Tetragonal NaCa2Nb3O10 from first principles

This crystal was built from RbCa2Nb3O10 (P4/mmm) by replacing Rb by Na.

Method
The geometry is from PBE (our DFT code, 420 eV cutoff) under symmetry constraints. Single-point runs followed with the hybrid HSE06@PBE (GPAW). Values from the machine-learned potential MACE-MPA-0 follow a separate relaxation.

Computing times, on virtual CPUs of a shared Intel Xeon (Granite Rapids) server
Method | k-points | One run
PBE (our DFT code) | 6×6×2 | 19 s on 1 CPU
r2SCAN (our DFT code) | 6×6×2 | 31 s on 1 CPU
HSE06@PBE (GPAW) | 4×4×1 | not given
MACE-MPA-0 | n/a | under 1 s on 1 CPU
One run is the wall time to compute the 16-atom cell from scratch, at fixed geometry with those k-points, plus any analysis of its bands, orbitals and charges, which differs between methods.

A machine-learned potential finds that this structure, once disturbed, distorts and gains at least 80 meV per atom.

Structure
The crystal is tetragonal (P4/mmm). Its primitive cell in fractional coordinates:
a, b, c = 3.918, 3.918, 15.034 Å; α, β, γ = 90°, 90°, 90°
O 0 0 0.5955
O 0 0 0.4045
O 0.5 0 0.7425
O 0 0.5 0.7425
O 0.5 0 0.2575
O 0 0.5 0.2575
O 0 0.5 0
O 0.5 0 0
O 0 0 0.1306
O 0 0 0.8694
Ca 0.5 0.5 0.8484
Ca 0.5 0.5 0.1516
Na 0.5 0.5 0.5
Nb 0 0 0
Nb 0 0 0.2861
Nb 0 0 0.7139

Na has 8 O at 3.12 Å; Nb has 6 O at 1.78 to 2.34 Å.

Stability
At 0 K, PBE finds it unstable, with imaginary vibration at the zone centre (down to 137i cm⁻¹).

Properties
Property | PBE | HSE06@PBE | MACE-MPA-0
Band gap (eV) | 1.66 | 3.56 | n/a
Formation energy (eV/atom) | −2.703 | n/a | −2.782
Volume per atom (Å³) | 14.43 | n/a | 14.67
Harmonic-mean electron mass (m_e) | 0.466 | n/a | n/a
Highest TO phonon at Γ (cm⁻¹) | 906 | n/a | 918

In PBE the gap is indirect; the valence edge is mainly O p; the conduction edge is mainly Nb d.